Monoclinic Ca6VCo3O12 from first principles

The starting structure is that of Ca6FeCo3O12 (C2), with Fe replaced by V.

Method
VASP relaxed the atoms and the lattice in PBE+U, with PBE PAW potentials (O, Ca_pv, V_pv, Co), a 520 eV cutoff, Gaussian smearing of 0.05 eV, U = 3.25 eV on V d, U = 3.32 eV on Co d and 4×4×4 k-points along the computed cell's own vectors. r2SCAN was run once at that geometry, with no U, from the same starting spins. The spins are collinear and spin–orbit coupling is left out, so no moment has an orbital part. An atom's moment is the part within a sphere round it, so the atoms' moments needn't add up to the cell's. In a test, such moments on V to Ni lay typically 0.2 to 0.4 μB from measured ordered moments. In a test, a search of spin orders like the one below ended with antiparallel spins for three in four known antiferromagnets, and with parallel ones for seven in eight ferromagnets.

Computing times, on virtual CPUs of a shared Intel Xeon server
Method | k-points | Work | Runs | Total CPU time
PBE+U (VASP) | 4×4×4 | 1 cell of 22 atoms, relaxed | 19 | 13 h
r2SCAN (VASP) | 4×4×4 | 1 cell of 22 atoms, fixed geometry | 1 | 1.7 h
A total includes any relaxation, mostly from another method's geometry, and further runs for band edges, spin states, other properties or references, whose cells and meshes can differ.

The relaxed crystal lies within 0.1 Å of the higher symmetry R32. In a test of crystals so near a higher symmetry, about one in twenty had stopped over 1 meV per atom short of its minimum. The PBE+U formation energy is against the pure elements, each relaxed by the same method but with no U on V or Co. It includes the fitted corrections of Wang et al. (2021) that the Materials Project uses: −0.687 eV for each O, −1.700 eV for each V and −1.638 eV for each Co. In a test on known compounds, such values lay typically 0.05 eV per atom from measured enthalpies, and over 0.18 in one case of ten. It doesn't show whether the crystal is stable against other compounds.

Structure
The crystal is monoclinic, C2 (No. 5), with a = 8.773 Å, b = 9.122 Å, c = 6.339 Å, β = 93.3°. These and the sites are of the conventional cell, and the computed one has 22 atoms.

Element | Site | Position | Spin moment in PBE+U (μB) | Spin moment in r2SCAN (μB)
O | 4c | 0.2316, 0.0674, 0.4661 | 0.04 | 0.06
O | 4c | 0.3686, 0.3348, 0.3327 | 0.05 | 0.06
O | 4c | 0.0670, 0.1026, 0.8004 | 0.04 | 0.05
O | 4c | 0.1170, 0.6629, 0.1459 | 0.02 | 0.01
O | 4c | 0.2884, 0.9348, 0.0446 | 0.02 | 0.02
O | 4c | 0.0508, 0.4064, 0.2795 | 0.02 | 0.01
Ca | 4c | 0.1801, 0.1819, 0.1389 | 0.01 | 0.01
Ca | 2b | 0, 0.6386, 1/2 | 0.01 | 0.01
Ca | 2a | 0, 0.8747, 0 | 0.00 | 0.00
Ca | 4c | 0.1850, 0.3133, 0.6276 | 0.00 | −0.01
V | 2a | 0, 0.5015, 0 | −1.04 | −1.02
Co | 4c | 0.2479, 0.5015, 0.2476 | −0.01 | −0.01
Co | 2b | 0, 0.9969, 1/2 | 2.67 | 2.63

Results
Property | Method and value
Net spin moment of the 22-atom cell | PBE+U gives 2.00 μB, r2SCAN gives 2.00 μB
Formation energy | PBE+U gives −2.608 eV/atom
Volume | PBE+U gives 11.51 Å³ per atom

In PBE+U the state given has antiparallel spins that don't cancel, and a gap at the computed k-points. Its spins started with sizes of 3 μB on V and 0.6 μB on some of the Co. The crystal was first relaxed from a start with parallel spins, and one other pattern of signs was then tried at that geometry. That lay 2 meV per atom of Co or V below the first state, so it was relaxed in its turn and was taken further. The first had parallel spins, with a net moment of 4.00 μB for this cell. So small a difference leaves the true order open. While the symmetry was kept, the lowest of these states had partly filled d levels and no gap. So it was relaxed again with no symmetry, which lets the d orbitals fill otherwise. That lowered it by 35 meV per atom, and gave the structure and values here. The orders weren't compared again. Any distortions of under 0.02 Å were then averaged out.